Crystal record: Pt2RhCo4Ni (P4/mmm)

Pt2RhCo4Ni was modelled from Ir2RhCo4Ni (P4/mmm) by replacing Ir by Pt.

How was it computed?
We optimised the atoms and lattice with plane-wave PBEsol in VASP, keeping the symmetry. We then ran the hybrid HSE06 (our DFT code) on the result.

Computing times, on virtual CPUs of a shared AMD EPYC server
Method | k-points | One run
PBEsol (VASP) | 10×10×5 | not given
HLE17 (VASP) | 10×10×5 | not given
r2SCAN (our DFT code) | 10×10×5 | 84 s on 1 CPU
HSE06 (our DFT code) | 8×8×4 | 1.8 min on 8 CPUs
PBEsol+DMFT (w2dynamics) | 12×12×6 | not given
One run is the wall time to compute the 8-atom cell from scratch, at fixed geometry with those k-points, plus any analysis of its bands, orbitals and charges, which differs between methods. DMFT's k-points and times are for primitive cells, which can have fewer atoms, and one run covers its bands and all the iterations of its loop.

The anisotropy is the energy with the spins across an axis, as a mean over such directions, less that with them along it. Here that axis is the crystal's main axis of symmetry. It is the spin-orbit part alone, with no dipolar or shape energy, for a perfectly ordered crystal at 0 K, from the magnetic force theorem on a finer k-mesh than the one listed (in the first method, 18×18×9). In tests on 17 metals, PBEsol gave the measured sign for 16, but came within a factor of two for only 10. HSE06 tends to make a metal's bands too wide and its moments too large, so a GGA is often nearer to measurement. The spins were started parallel, and another order may lie lower.

What does the calculation predict?
Method | Formation energy (eV/atom) | Spin moment per atom (μB) | Volume per atom (Å³) | Magnetocrystalline anisotropy (positive for an easy axis), in meV/atom
PBEsol | −0.020 | 1.15 | 12.16 | 0.748
HSE06 | n/a | 1.40 | n/a | n/a

It has no band gap in PBEsol, and the states at the Fermi level are mainly Co d. It has none in HSE06 either. r2SCAN in our DFT code disagrees on the magnetocrystalline anisotropy (positive for an easy axis), giving 0.215 meV/atom. Dynamical mean-field theory (PBEsol+DMFT in w2dynamics; U = 7.3 eV and J = 0.88 eV on Co d; U = 8.5 eV and J = 0.93 eV on Ni d; U = 4.5 eV and J = 0.67 eV on Rh d) describes the paramagnet at 600 K. Such results depend on U and J. The paramagnet is a metal whose quasiparticles are damped, so its mass enhancement is rough. It has a mass enhancement of 2.3 and unscreened d moments of up to 1.0 μB.

What is known of its stability?
At 0 K, PBEsol in our DFT code finds no imaginary vibration at the zone centre.

Where are the atoms?
The crystal is tetragonal (P4/mmm). Its primitive cell in JSON:
{"lattice_angstrom": [[3.6665, 0.0, 0.0], [0.0, 3.6665, 0.0], [0.0, 0.0, 7.2351]], "species": ["Co", "Co", "Co", "Co", "Ni", "Rh", "Pt", "Pt"], "fractional": [[0.0, 0.5, 0.2464], [0.0, 0.5, 0.7536], [0.5, 0.0, 0.2464], [0.5, 0.0, 0.7536], [0.0, 0.0, 0.0], [0.5, 0.5, 0.5], [0.0, 0.0, 0.5], [0.5, 0.5, 0.0]]}